Crystal record: TiCrAlC (P3m1)

TiCrAlC was built from TiCrAlC (P63mc; itself made from Ti2AlC by substitution) by rearranging the Ti and Cr atoms into a pattern of space group P3m1.

Structure relaxed by PBEsol in the program Quantum ESPRESSO. Relaxed separately: the machine-learned potential MACE-MPA-0.

Computing times, on virtual CPUs of a shared server
Method | k-points | One run
PBEsol (Quantum ESPRESSO) | 12×12×1 | 99 s on 8 CPUs
r2SCAN (VASP) | 12×12×1 | not given
MACE-MPA-0 | n/a | under 1 s on 1 CPU
One run is the wall time to compute the 16-atom cell from scratch, at fixed geometry with those k-points, plus any analysis of its bands, orbitals and charges, which differs between methods.

The density of states is a broadened average over interpolated bands, and can be 20% or more from the value at the Fermi level itself. The properties listed below are for a state with no moment on Cr. The formation energy's elemental references include diamond-cubic C.

Trigonal, P3m1 (No. 156), with a = 2.916 Å, c = 26.203 Å
C 1a (0, 0, 0.9903), 1a (0, 0, 0.5060), 1a (0, 0, 0.2558), 1a (0, 0, 0.7558)
Al 1b (1/3, 2/3, 0.3728), 1b (1/3, 2/3, 0.8728), 1c (2/3, 1/3, 0.1230), 1c (2/3, 1/3, 0.6227)
Ti 1b (1/3, 2/3, 0.0359), 1c (2/3, 1/3, 0.4602), 1b (1/3, 2/3, 0.2102), 1b (1/3, 2/3, 0.7100)
Cr 1b (1/3, 2/3, 0.5443), 1c (2/3, 1/3, 0.2943), 1c (2/3, 1/3, 0.7941), 1c (2/3, 1/3, 0.9518)

Property | PBEsol | MACE-MPA-0
Formation energy (eV/atom) | −0.498 | −0.466
Volume per atom (Å³) | 12.06 | 12.41
Bulk modulus (GPa) | n/a | 169
Density of states within 0.4 eV of E_F (states/eV per atom) | 0.62 | n/a

It has no band gap in PBEsol, and the states at the Fermi level are mainly Cr d and Ti d.

At 0 K, MACE-MPA-0 finds no imaginary vibration in a supercell of 64 atoms. In PBEsol another ordering, of space group P63mc, lies 10 meV/atom lower.